Relaxed structures: Ti3Co4Cu

In Ti3Co4Cu, one Co atom in 16 (next to 6 Co, 3 Cu and 5 Ti) was replaced by Fe or Pt. All runs used one cell of 32 atoms, in which the atoms and the lattice relaxed.

Ti3Co4Cu (R-3m), relaxed in r2SCAN+rVV10:
{"group": "R-3m", "cell": {"a": 4.081, "c": 20.056}, "sites": [["Co", "6c", 0, 0, 0.1193], ["Co", "6c", 0, 0, 0.372], ["Cu", "3b", 0, 0, 0.5], ["Ti", "3a", 0, 0, 0], ["Ti", "6c", 0, 0, 0.2417]]}

Fe substituting for Co (next to 6 Co, 3 Cu and 5 Ti) in Ti3Co4Cu (R-3m), 1 in 16, relaxed in r2SCAN:
{"group": "R3m", "cell": {"a": 8.185, "c": 20.103}, "sites": [["Co", "3a", 0, 0, 0.1191], ["Co", "3a", 0, 0, 0.3722], ["Co", "3a", 0, 0, 0.6281], ["Co", "9b", 0.0008, 0.5004, 0.8809], ["Co", "9b", 0.1667, 0.3334, 0.4528], ["Co", "9b", 0.1669, 0.3337, 0.7053], ["Co", "9b", 0.1672, 0.3345, 0.9615], ["Cu", "3a", 0, 0, 0.5001], ["Cu", "9b", 0.1669, 0.3338, 0.8333], ["Fe", "3a", 0, 0, 0.8804], ["Ti", "3a", 0, 0, 0.2418], ["Ti", "3a", 0, 0, 0.7586], ["Ti", "3a", 0, 0, 0.9987], ["Ti", "9b", 0.0004, 0.5002, 0.7583], ["Ti", "9b", 0.1669, 0.3338, 0.575], ["Ti", "9b", 0.1671, 0.3342, 0.3333]]}

Fe substituting for Co (next to 6 Co, 3 Cu and 5 Ti) in Ti3Co4Cu (R-3m), 1 in 16, relaxed in PBEsol:
{"group": "R3m", "cell": {"a": 8.153, "c": 19.956}, "sites": [["Co", "3a", 0, 0, 0.1277], ["Co", "3a", 0, 0, 0.381], ["Co", "3a", 0, 0, 0.872], ["Co", "9b", 0.0004, 0.5002, 0.1279], ["Co", "9b", 0.0015, 0.5007, 0.872], ["Co", "9b", 0.1667, 0.3333, 0.7139], ["Co", "9b", 0.1671, 0.3341, 0.9524], ["Cu", "3a", 0, 0, 0.9999], ["Cu", "9b", 0.0004, 0.5002, 0.0001], ["Fe", "3a", 0, 0, 0.6192], ["Ti", "3a", 0, 0, 0.2581], ["Ti", "3a", 0, 0, 0.5015], ["Ti", "3a", 0, 0, 0.7414], ["Ti", "9b", 0.0005, 0.5002, 0.2581], ["Ti", "9b", 0.0009, 0.5005, 0.5], ["Ti", "9b", 0.1669, 0.3338, 0.0753]]}

Fe substituting for Co (next to 6 Co, 3 Cu and 5 Ti) in Ti3Co4Cu (R-3m), 1 in 16, relaxed in r2SCAN+rVV10:
{"group": "R3m", "cell": {"a": 8.163, "c": 20.04}, "sites": [["Co", "3a", 0, 0, 0.1278], ["Co", "3a", 0, 0, 0.3809], ["Co", "3a", 0, 0, 0.872], ["Co", "9b", 0, 0.5, 0.3805], ["Co", "9b", 0.0004, 0.5002, 0.128], ["Co", "9b", 0.0011, 0.5006, 0.8719], ["Co", "9b", 0.1671, 0.3341, 0.9525], ["Cu", "3a", 0, 0, 0.9999], ["Cu", "9b", 0.0005, 0.5003, 0.0001], ["Fe", "3a", 0, 0, 0.6197], ["Ti", "3a", 0, 0, 0.2582], ["Ti", "3a", 0, 0, 0.5013], ["Ti", "3a", 0, 0, 0.7414], ["Ti", "9b", 0.0005, 0.5002, 0.2583], ["Ti", "9b", 0.0009, 0.5004, 0.5], ["Ti", "9b", 0.1669, 0.3338, 0.0751]]}

Pt substituting for Co (next to 6 Co, 3 Cu and 5 Ti) in Ti3Co4Cu (R-3m), 1 in 16, spin-polarized, relaxed in r2SCAN:
{"group": "R3m", "cell": {"a": 8.308, "c": 20.404}, "sites": [["Co", "3a", 0, 0, 0.1269], ["Co", "3a", 0, 0, 0.3796], ["Co", "3a", 0, 0, 0.8724], ["Co", "9b", 0.0006, 0.5003, 0.8729], ["Co", "9b", 0.0007, 0.5003, 0.6202], ["Co", "9b", 0.0016, 0.5008, 0.3791], ["Co", "9b", 0.1669, 0.3337, 0.4611], ["Cu", "3a", 0, 0, 0.0006], ["Cu", "9b", 0.0087, 0.5044, 0.0013], ["Pt", "3a", 0, 0, 0.6224], ["Ti", "3a", 0, 0, 0.2571], ["Ti", "3a", 0, 0, 0.4964], ["Ti", "3a", 0, 0, 0.7481], ["Ti", "9b", 0.0016, 0.5008, 0.7426], ["Ti", "9b", 0.1687, 0.3373, 0.833], ["Ti", "9b", 0.1722, 0.3444, 0.5888]]}

Pt substituting for Co (next to 6 Co, 3 Cu and 5 Ti) in Ti3Co4Cu (R-3m), 1 in 16, spin-polarized, relaxed in PBEsol:
{"group": "R3m", "cell": {"a": 8.196, "c": 20.137}, "sites": [["Co", "3a", 0, 0, 0.1274], ["Co", "3a", 0, 0, 0.3814], ["Co", "3a", 0, 0, 0.8716], ["Co", "9b", 0.0003, 0.5002, 0.6186], ["Co", "9b", 0.0008, 0.5004, 0.8718], ["Co", "9b", 0.0022, 0.5011, 0.3804], ["Co", "9b", 0.1668, 0.3337, 0.4619], ["Cu", "3a", 0, 0, 0.0006], ["Cu", "9b", 0.0093, 0.5046, 0.0013], ["Pt", "3a", 0, 0, 0.6226], ["Ti", "3a", 0, 0, 0.2581], ["Ti", "3a", 0, 0, 0.4964], ["Ti", "3a", 0, 0, 0.7485], ["Ti", "9b", 0.0015, 0.5008, 0.7416], ["Ti", "9b", 0.1691, 0.3383, 0.8328], ["Ti", "9b", 0.1727, 0.3455, 0.5895]]}

Pt substituting for Co (next to 6 Co, 3 Cu and 5 Ti) in Ti3Co4Cu (R-3m), 1 in 16, spin-polarized, relaxed in r2SCAN+rVV10:
{"group": "R3m", "cell": {"a": 8.28, "c": 20.328}, "sites": [["Co", "3a", 0, 0, 0.1276], ["Co", "3a", 0, 0, 0.6205], ["Co", "3a", 0, 0, 0.8732], ["Co", "9b", 0.0004, 0.5002, 0.8723], ["Co", "9b", 0.1669, 0.3339, 0.4604], ["Co", "9b", 0.167, 0.334, 0.7131], ["Co", "9b", 0.1675, 0.3351, 0.9543], ["Cu", "3a", 0, 0, 0.9994], ["Cu", "9b", 0.171, 0.342, 0.3321], ["Pt", "3a", 0, 0, 0.3776], ["Ti", "3a", 0, 0, 0.2519], ["Ti", "3a", 0, 0, 0.5036], ["Ti", "3a", 0, 0, 0.7428], ["Ti", "9b", 0.0041, 0.502, 0.5003], ["Ti", "9b", 0.0112, 0.5056, 0.7445], ["Ti", "9b", 0.1675, 0.3349, 0.5908]]}
